Hf4GeC3 (Pm-3m)

Hf4GeC3 was modelled from HfC (Fm-3m) by replacing 25% of the C by Ge in an ordered pattern.

Method
We optimised the atoms and lattice with plane-wave r2SCAN in VASP, keeping the symmetry. For comparison we relaxed it with PBEsol (VASP).

Computing times, on virtual CPUs of a shared Intel Xeon server
Method | k-points | One run
r2SCAN (VASP) | 8×8×8 | not given
PBEsol (VASP) | 8×8×8 | not given
MGGAC (VASP) | 8×8×8 | not given
MS2 (GPAW) | 8×8×8 | 3.2 min on 4 CPUs
HSE06 (VASP) | 8×8×8 | not given
One run is the wall time to compute the 8-atom cell from scratch, at fixed geometry with those k-points, plus any analysis of its bands, orbitals and charges, which differs between methods. HSE06 (VASP) takes its exact exchange from every second k-point along each axis.

The formation energy's elemental references include diamond-cubic C. The thermal expansion is from quasi-harmonic theory to first order, for the perfect crystal. Against 74 measured crystals, r2SCAN's mean coefficient was typically 10% off, and one time in ten 30% or more. PBEsol's was no worse, at 9% and 21%. The phonons were computed in supercells, with k-meshes of their own and a smearing of 0.3 eV. The learned potential's expansion is only a rough guide: typically 10% off PBEsol's, and at times a third or more. A metal's electrons add a small part, which the learned potential leaves out. The heat capacity is that of harmonic phonons and any free electrons at the static lattice, with the work of expansion. Against 65 measured crystals, the heat capacity in r2SCAN or PBEsol was typically 1.5% off, and one time in ten 5% or more.

Structure
The crystal is cubic (Pm-3m). Its primitive cell in POSCAR format:
Hf4GeC3
1.0
-4.8536 0 0
0 0 4.8536
0 4.8536 0
Ge C Hf
1 3 4
Direct
0.5 0.5 0.5
0.5 0 0
0 0.5 0
0 0 0.5
0 0 0
0 0.5 0.5
0.5 0 0.5
0.5 0.5 0

Properties
Method | Formation energy (eV/atom) | Volume per atom (Å³) | Mean linear thermal expansion coefficient at 300 K (10⁻⁶/K) | Heat capacity at constant pressure at 300 K (J/(K·mol of atoms))
r2SCAN | −0.656 | 14.29 | 9.56 | 21.4
PBEsol | −0.543 | 14.01 | 8.65 | 21.3

It has no band gap in r2SCAN, and the states at the Fermi level are mainly Hf d and C p. It has none in HSE06 either. The machine-learned potential PET-OMAD-S disagrees on the mean linear thermal expansion coefficient at 300 K, giving 4.26 × 10⁻⁶/K.

Stability
At 0 K, r2SCAN finds no imaginary vibration at the zone centre. Its r2SCAN energy of mixing from HfC and HfGe in the Fm-3m structure is +403 meV/atom.